Computed properties of YPt2Si (P63/mmc)

This crystal was derived from YPt2Sn (P63/mmc) by replacing Sn by Si.

The geometry is from r2SCAN (VASP, 450 eV cutoff) under symmetry constraints. Values from PBEsol (GPAW) and the machine-learned potential PET-OMat-S follow a separate relaxation.

Computing times, on virtual CPUs of a shared Intel Xeon server
Method | k-points | One run
r2SCAN (VASP) | 10×10×5 | not given
PBEsol (GPAW) | 10×10×5 | 1.9 min on 4 CPUs
r2SCAN+rVV10 (VASP) | 10×10×5 | not given
rMS-RPBEl (VASP) | 10×10×5 | not given
PET-OMat-S | n/a | under 1 s on 1 CPU
One run is the wall time to compute the 8-atom cell from scratch, at fixed geometry with those k-points, plus any analysis of its bands, orbitals and charges, which differs between methods.

The density of states is a broadened average over interpolated bands, and can be 20% or more from the value at the Fermi level itself.

data_YPt2Si
_symmetry_space_group_name_H-M 'P63/mmc'
_symmetry_Int_Tables_number 194
_cell_length_a 4.235
_cell_length_b 4.235
_cell_length_c 9.334
_cell_angle_alpha 90
_cell_angle_beta 90
_cell_angle_gamma 120
loop_
_atom_site_label
_atom_site_fract_x
_atom_site_fract_y
_atom_site_fract_z
Y1 0.3333 0.6667 0.25
Si1 0 0 0
Pt1 0.6667 0.3333 0.0761

Property | Method and value
Formation energy (eV/atom) | r2SCAN gives −1.155, PBEsol gives −1.086, PET-OMat-S gives −1.061
Volume per atom (Å³) | r2SCAN gives 18.13, PBEsol gives 17.70, PET-OMat-S gives 18.43
Bulk modulus (GPa) | PET-OMat-S gives 135
Density of states at E_F (states/eV per atom) | r2SCAN gives 0.39, PBEsol gives 0.42

It has no band gap in r2SCAN.

At 0 K, PET-OMat-S finds no imaginary vibration in a supercell of 32 atoms.